Crystal record: Fe3BiO8 (R-3m)

This crystal was modelled from Mn3BiO8 (R-3m) by replacing Mn by Fe.

Method
PBE: plane-wave DFT (VASP), gave the structure
MACE-MPA-0: machine-learned potential, relaxed for itself

Computing times, on virtual CPUs of a shared server
Method | k-points | One run
PBE (VASP) | 7×7×7 | 2.9 min on 12 CPUs
MACE-MPA-0 | n/a | under 1 s on 1 CPU
One run is the wall time to compute the 12-atom cell from scratch, at fixed geometry with those k-points, plus any analysis of its bands, orbitals and charges, which differs between methods.

A machine-learned potential finds that this structure, once disturbed, distorts and gains at least 5 meV per atom. The density of states is a broadened average over interpolated bands, and can be 20% or more from the value at the Fermi level itself. The orbitals' densities at the program's own Fermi level add up to more than the PBE density of states. Two such values in three are over 10% too low, and some by half. PBE often misses the gap of magnetic compounds like this one. Bulk Fe3BiO8 was computed with parallel spins. At its relaxed geometry under PBE, one antiparallel start ends within 15 meV per magnetic atom, so the true order is left open.

Structure
data_Fe3BiO8
_symmetry_space_group_name_H-M 'R-3m'
_symmetry_Int_Tables_number 166
_cell_length_a 5.621
_cell_length_b 5.621
_cell_length_c 16.45
_cell_angle_alpha 90
_cell_angle_beta 90
_cell_angle_gamma 120
loop_
_atom_site_label
_atom_site_fract_x
_atom_site_fract_y
_atom_site_fract_z
O1 0.1769 0.3537 0.0642
O2 0 0 0.2737
Fe1 0 0.5 0
Bi1 0 0 0.5

Stability
At 0 K, MACE-MPA-0 finds it unstable against strain.

Properties
Method | Formation energy (eV/atom) | Spin moment per atom (μB) | Volume per atom (Å³) | Density of states within 0.4 eV of E_F (states/eV per atom)
PBE | −1.059 | 0.42 | 12.50 | 0.64
MACE-MPA-0 | n/a | n/a | 14.12 | n/a

It has no band gap in PBE, and the states at the Fermi level are mainly Fe d.